Relaxed structures: Zr2Sn2S5Se3

Hydrostatic pressure was applied to Zr2Sn2S5Se3. The atoms and the lattice relaxed at each pressure.

Zr2Sn2S5Se3 (P3m1), relaxed in rev-vdW-DF2 (VASP):
{"group": "P3m1", "cell": {"a": 3.721, "c": 23.804}, "sites": [["S", "1b", "1/3", "2/3", 0.5609], ["S", "1b", "1/3", "2/3", 0.8158], ["S", "1c", "2/3", "1/3", 0.1881], ["S", "1c", "2/3", "1/3", 0.437], ["S", "1c", "2/3", "1/3", 0.9372], ["Se", "1b", "1/3", "2/3", 0.0649], ["Se", "1b", "1/3", "2/3", 0.3159], ["Se", "1c", "2/3", "1/3", 0.6849], ["Sn", "1a", 0, 0, 0.4989], ["Sn", "1a", 0, 0, 0.7536], ["Zr", "1a", 0, 0, 0.2468], ["Zr", "1a", 0, 0, 0.9959]]}

Zr2Sn2S5Se3 (P3m1), relaxed in r2SCAN+D3(BJ) (VASP):
{"group": "P3m1", "cell": {"a": 3.715, "c": 24.007}, "sites": [["S", "1b", "1/3", "2/3", 0.5593], ["S", "1b", "1/3", "2/3", 0.8145], ["S", "1c", "2/3", "1/3", 0.1886], ["S", "1c", "2/3", "1/3", 0.439], ["S", "1c", "2/3", "1/3", 0.9379], ["Se", "1b", "1/3", "2/3", 0.0636], ["Se", "1b", "1/3", "2/3", 0.3143], ["Se", "1c", "2/3", "1/3", 0.6873], ["Sn", "1a", 0, 0, 0.4991], ["Sn", "1a", 0, 0, 0.754], ["Zr", "1a", 0, 0, 0.2466], ["Zr", "1a", 0, 0, 0.9959]]}

Zr2Sn2S5Se3 (P3m1), at 2 GPa, relaxed in HSE06+D3 (VASP):
{"group": "P3m1", "cell": {"a": 3.671, "c": 23.317}, "sites": [["S", "1b", "1/3", "2/3", 0.5613], ["S", "1b", "1/3", "2/3", 0.8148], ["S", "1c", "2/3", "1/3", 0.1874], ["S", "1c", "2/3", "1/3", 0.4385], ["S", "1c", "2/3", "1/3", 0.9355], ["Se", "1b", "1/3", "2/3", 0.065], ["Se", "1b", "1/3", "2/3", 0.3169], ["Se", "1c", "2/3", "1/3", 0.6848], ["Sn", "1a", 0, 0, 0.4998], ["Sn", "1a", 0, 0, 0.7531], ["Zr", "1a", 0, 0, 0.2473], ["Zr", "1a", 0, 0, 0.9954]]}

Zr2Sn2S5Se3 (P3m1), at 2 GPa, relaxed in rev-vdW-DF2 (VASP):
{"group": "P3m1", "cell": {"a": 3.689, "c": 22.934}, "sites": [["S", "1b", "1/3", "2/3", 0.5639], ["S", "1b", "1/3", "2/3", 0.8177], ["S", "1c", "2/3", "1/3", 0.1859], ["S", "1c", "2/3", "1/3", 0.4353], ["S", "1c", "2/3", "1/3", 0.934], ["Se", "1b", "1/3", "2/3", 0.0669], ["Se", "1b", "1/3", "2/3", 0.319], ["Se", "1c", "2/3", "1/3", 0.6819], ["Sn", "1a", 0, 0, 0.4995], ["Sn", "1a", 0, 0, 0.7532], ["Zr", "1a", 0, 0, 0.2472], ["Zr", "1a", 0, 0, 0.9953]]}

Zr2Sn2S5Se3 (P3m1), at 2 GPa, relaxed in r2SCAN+D3(BJ) (VASP):
{"group": "P3m1", "cell": {"a": 3.684, "c": 23.103}, "sites": [["S", "1b", "1/3", "2/3", 0.5622], ["S", "1b", "1/3", "2/3", 0.8162], ["S", "1c", "2/3", "1/3", 0.1866], ["S", "1c", "2/3", "1/3", 0.4372], ["S", "1c", "2/3", "1/3", 0.9348], ["Se", "1b", "1/3", "2/3", 0.0657], ["Se", "1b", "1/3", "2/3", 0.3175], ["Se", "1c", "2/3", "1/3", 0.6841], ["Sn", "1a", 0, 0, 0.4996], ["Sn", "1a", 0, 0, 0.7535], ["Zr", "1a", 0, 0, 0.2472], ["Zr", "1a", 0, 0, 0.9953]]}

Zr2Sn2S5Se3 (P3m1), at 4 GPa, relaxed in HSE06+D3 (VASP):
{"group": "P3m1", "cell": {"a": 3.644, "c": 22.667}, "sites": [["S", "1b", "1/3", "2/3", 0.5634], ["S", "1b", "1/3", "2/3", 0.8165], ["S", "1c", "2/3", "1/3", 0.1856], ["S", "1c", "2/3", "1/3", 0.4368], ["S", "1c", "2/3", "1/3", 0.9332], ["Se", "1b", "1/3", "2/3", 0.0668], ["Se", "1b", "1/3", "2/3", 0.3193], ["Se", "1c", "2/3", "1/3", 0.6827], ["Sn", "1a", 0, 0, 0.5], ["Sn", "1a", 0, 0, 0.753], ["Zr", "1a", 0, 0, 0.2476], ["Zr", "1a", 0, 0, 0.9951]]}

Zr2Sn2S5Se3 (P3m1), at 4 GPa, relaxed in rev-vdW-DF2 (VASP):
{"group": "P3m1", "cell": {"a": 3.66, "c": 22.429}, "sites": [["S", "1b", "1/3", "2/3", 0.5658], ["S", "1b", "1/3", "2/3", 0.8189], ["S", "1c", "2/3", "1/3", 0.1845], ["S", "1c", "2/3", "1/3", 0.4342], ["S", "1c", "2/3", "1/3", 0.932], ["Se", "1b", "1/3", "2/3", 0.0683], ["Se", "1b", "1/3", "2/3", 0.321], ["Se", "1c", "2/3", "1/3", 0.68], ["Sn", "1a", 0, 0, 0.4999], ["Sn", "1a", 0, 0, 0.753], ["Zr", "1a", 0, 0, 0.2475], ["Zr", "1a", 0, 0, 0.995]]}

Zr2Sn2S5Se3 (P3m1), at 4 GPa, relaxed in r2SCAN+D3(BJ) (VASP):
{"group": "P3m1", "cell": {"a": 3.658, "c": 22.572}, "sites": [["S", "1b", "1/3", "2/3", 0.564], ["S", "1b", "1/3", "2/3", 0.8174], ["S", "1c", "2/3", "1/3", 0.1853], ["S", "1c", "2/3", "1/3", 0.436], ["S", "1c", "2/3", "1/3", 0.9329], ["Se", "1b", "1/3", "2/3", 0.0671], ["Se", "1b", "1/3", "2/3", 0.3195], ["Se", "1c", "2/3", "1/3", 0.6822], ["Sn", "1a", 0, 0, 0.4999], ["Sn", "1a", 0, 0, 0.7532], ["Zr", "1a", 0, 0, 0.2474], ["Zr", "1a", 0, 0, 0.995]]}

Zr2Sn2S5Se3 (P3m1), at 8 GPa, relaxed in HSE06+D3 (VASP):
{"group": "P3m1", "cell": {"a": 3.596, "c": 21.912}, "sites": [["S", "1b", "1/3", "2/3", 0.566], ["S", "1b", "1/3", "2/3", 0.8186], ["S", "1c", "2/3", "1/3", 0.1834], ["S", "1c", "2/3", "1/3", 0.4348], ["S", "1c", "2/3", "1/3", 0.9303], ["Se", "1b", "1/3", "2/3", 0.069], ["Se", "1b", "1/3", "2/3", 0.3221], ["Se", "1c", "2/3", "1/3", 0.6801], ["Sn", "1a", 0, 0, 0.5002], ["Sn", "1a", 0, 0, 0.7529], ["Zr", "1a", 0, 0, 0.2479], ["Zr", "1a", 0, 0, 0.9948]]}

Zr2Sn2S5Se3 (P3m1), at 8 GPa, relaxed in rev-vdW-DF2 (VASP):
{"group": "P3m1", "cell": {"a": 3.61, "c": 21.799}, "sites": [["S", "1b", "1/3", "2/3", 0.5681], ["S", "1b", "1/3", "2/3", 0.8206], ["S", "1c", "2/3", "1/3", 0.1825], ["S", "1c", "2/3", "1/3", 0.4327], ["S", "1c", "2/3", "1/3", 0.9293], ["Se", "1b", "1/3", "2/3", 0.0702], ["Se", "1b", "1/3", "2/3", 0.3235], ["Se", "1c", "2/3", "1/3", 0.6777], ["Sn", "1a", 0, 0, 0.5002], ["Sn", "1a", 0, 0, 0.7529], ["Zr", "1a", 0, 0, 0.2477], ["Zr", "1a", 0, 0, 0.9946]]}

Zr2Sn2S5Se3 (P3m1), at 8 GPa, relaxed in r2SCAN+D3(BJ) (VASP):
{"group": "P3m1", "cell": {"a": 3.611, "c": 21.9}, "sites": [["S", "1b", "1/3", "2/3", 0.5663], ["S", "1b", "1/3", "2/3", 0.8191], ["S", "1c", "2/3", "1/3", 0.1833], ["S", "1c", "2/3", "1/3", 0.4344], ["S", "1c", "2/3", "1/3", 0.9302], ["Se", "1b", "1/3", "2/3", 0.069], ["Se", "1b", "1/3", "2/3", 0.3222], ["Se", "1c", "2/3", "1/3", 0.6798], ["Sn", "1a", 0, 0, 0.5002], ["Sn", "1a", 0, 0, 0.753], ["Zr", "1a", 0, 0, 0.2478], ["Zr", "1a", 0, 0, 0.9947]]}
